Relaxed structures: BaMg2O3

The amount of Br in BaMg2O3 was varied, by putting it in place of one O atom (6-fold site) in cells of 54, 30 and 12 atoms. In each cell the atoms and the lattice relaxed.

BaMg2O3 (Immm), relaxed in r2SCAN+D4 (VASP):
{"group": "Immm", "cell": {"a": 3.586, "b": 4.156, "c": 10.533}, "sites": [["Ba", "2a", 0, 0, 0], ["Mg", "4i", 0, 0, 0.3088], ["O", "2c", 0, 0, 0.5], ["O", "4j", 0, 0.5, 0.2833]]}

Br substituting for O (6-fold site) in BaMg2O3 (Immm), 3.7% Br, relaxed in r2SCAN (our DFT code):
{"group": "Immm", "cell": {"a": 10.807, "b": 10.832, "c": 12.63}, "sites": [["Ba", "2c", 0, 0, 0.5], ["Ba", "4h", 0, 0.3339, 0.5], ["Ba", "4i", 0, 0, 0.1645], ["Ba", "8l", 0, 0.3204, 0.1822], ["Br", "2d", 0, 0.5, 0], ["Mg", "4f", 0.2247, 0.5, 0], ["Mg", "8m", 0.1931, 0.5, 0.3336], ["Mg", "8n", 0.1904, 0.1676, 0], ["Mg", "16o", 0.1907, 0.1669, 0.3337], ["O", "4e", 0.2177, 0.5, 0.5], ["O", "4g", 0, 0.1667, 0], ["O", "4j", 0, 0.5, 0.3328], ["O", "8l", 0, 0.1651, 0.3346], ["O", "8m", 0.2236, 0.5, 0.1647], ["O", "8n", 0.2068, 0.1701, 0.5], ["O", "16o", 0.2156, 0.1675, 0.1673]]}

Br substituting for O (6-fold site) in BaMg2O3 (Immm), 3.7% Br, relaxed in PBEsol (our DFT code):
{"group": "Immm", "cell": {"a": 10.705, "b": 10.823, "c": 12.634}, "sites": [["Ba", "2c", 0, 0, 0.5], ["Ba", "4f", 0.1661, 0.5, 0], ["Ba", "4i", 0, 0, 0.1642], ["Ba", "8m", 0.1793, 0.5, 0.3178], ["Br", "2b", 0, 0.5, 0.5], ["Mg", "4h", 0, 0.2758, 0.5], ["Mg", "8l", 0, 0.3073, 0.1664], ["Mg", "8n", 0.1676, 0.1898, 0], ["Mg", "16o", 0.167, 0.1904, 0.3336], ["O", "4e", 0.1662, 0, 0], ["O", "4g", 0, 0.2856, 0], ["O", "4j", 0, 0.5, 0.1675], ["O", "8l", 0, 0.2804, 0.3353], ["O", "8m", 0.1654, 0, 0.3346], ["O", "8n", 0.1706, 0.2035, 0.5], ["O", "16o", 0.1675, 0.2119, 0.1673]]}

Br substituting for O (6-fold site) in BaMg2O3 (Immm), 6.67% Br, relaxed in r2SCAN (our DFT code):
{"group": "C2/m", "cell": {"a": 11.728, "b": 10.999, "c": 8.421, "beta": 128.87}, "sites": [["Ba", "2b", 0, 0.5, 0], ["Ba", "4i", 0.1157, 0, 0.4408], ["Ba", "4i", 0.1743, 0.5, 0.7866], ["Br", "2a", 0, 0, 0], ["Mg", "4g", 0, 0.2271, 0], ["Mg", "8j", 0.1047, 0.3075, 0.4095], ["Mg", "8j", 0.1965, 0.1893, 0.8036], ["O", "4h", 0, 0.2142, 0.5], ["O", "4i", 0.1077, 0.5, 0.4102], ["O", "4i", 0.1989, 0, 0.8053], ["O", "8j", 0.1008, 0.2951, 0.8947], ["O", "8j", 0.1985, 0.2312, 0.2953]]}

Br substituting for O (6-fold site) in BaMg2O3 (Immm), 6.67% Br, relaxed in PBEsol (our DFT code):
{"group": "C2/m", "cell": {"a": 11.608, "b": 11.017, "c": 8.345, "beta": 128.33}, "sites": [["Ba", "2b", 0, 0.5, 0], ["Ba", "4i", 0.1159, 0, 0.4408], ["Ba", "4i", 0.1745, 0.5, 0.7863], ["Br", "2a", 0, 0, 0], ["Mg", "4g", 0, 0.2266, 0], ["Mg", "8j", 0.1047, 0.3076, 0.4097], ["Mg", "8j", 0.1964, 0.1887, 0.8037], ["O", "4h", 0, 0.2098, 0.5], ["O", "4i", 0.1077, 0.5, 0.4102], ["O", "4i", 0.1999, 0, 0.8056], ["O", "8j", 0.1008, 0.2986, 0.8941], ["O", "8j", 0.1984, 0.2269, 0.2949]]}

Br substituting for O (6-fold site) in BaMg2O3 (Immm), 16.7% Br, relaxed in r2SCAN (our DFT code):
12
Lattice="3.6392 4.453 0 3.6396 -4.4533 0 -1.8196 -2.2265 -5.7134" pbc="T T T"
Mg 0 0 -3.551
O -0.044 -2.277 -3.307
O 3.684 -2.177 -3.307
Mg 3.639 0 -3.155
Mg 1.82 -2.227 -2.559
O 1.776 -0.05 -2.406
O 5.503 0.05 -2.406
Mg 1.82 2.226 -2.162
Br 1.82 -2.227 0
Ba 0 0 0
Ba 3.639 0 0
O 1.82 2.226 0

Br substituting for O (6-fold site) in BaMg2O3 (Immm), 16.7% Br, relaxed in PBEsol (our DFT code):
12
Lattice="3.6038 4.4407 0 3.604 -4.4408 0 -1.8019 -2.2203 -5.7022" pbc="T T T"
Mg 0 0 -3.552
O -0.045 -2.267 -3.348
O 3.649 -2.174 -3.348
Mg 3.604 0 -3.151
Mg 1.802 -2.22 -2.551
O 1.757 -0.047 -2.354
O 5.451 0.046 -2.354
Mg 1.802 2.22 -2.15
Br 1.802 -2.22 0
Ba 0 0 0
Ba 3.604 0 0
O 1.802 2.22 0

Br substituting for O (6-fold site) in BaMg2O3 (Immm), 16.7% Br, relaxed in r2SCAN+D4 (VASP):
12
Lattice="3.6318 4.433 0 3.6322 -4.4333 0 -1.8159 -2.2165 -5.6809" pbc="T T T"
Mg 0 0 -3.532
O -0.045 -2.266 -3.284
O 3.677 -2.167 -3.284
Mg 3.632 0 -3.137
Mg 1.816 -2.217 -2.543
O 1.771 -0.05 -2.397
O 5.493 0.049 -2.397
Mg 1.816 2.216 -2.149
Br 1.816 -2.217 0
Ba 0 0 0
Ba 3.632 0 0
O 1.816 2.216 0
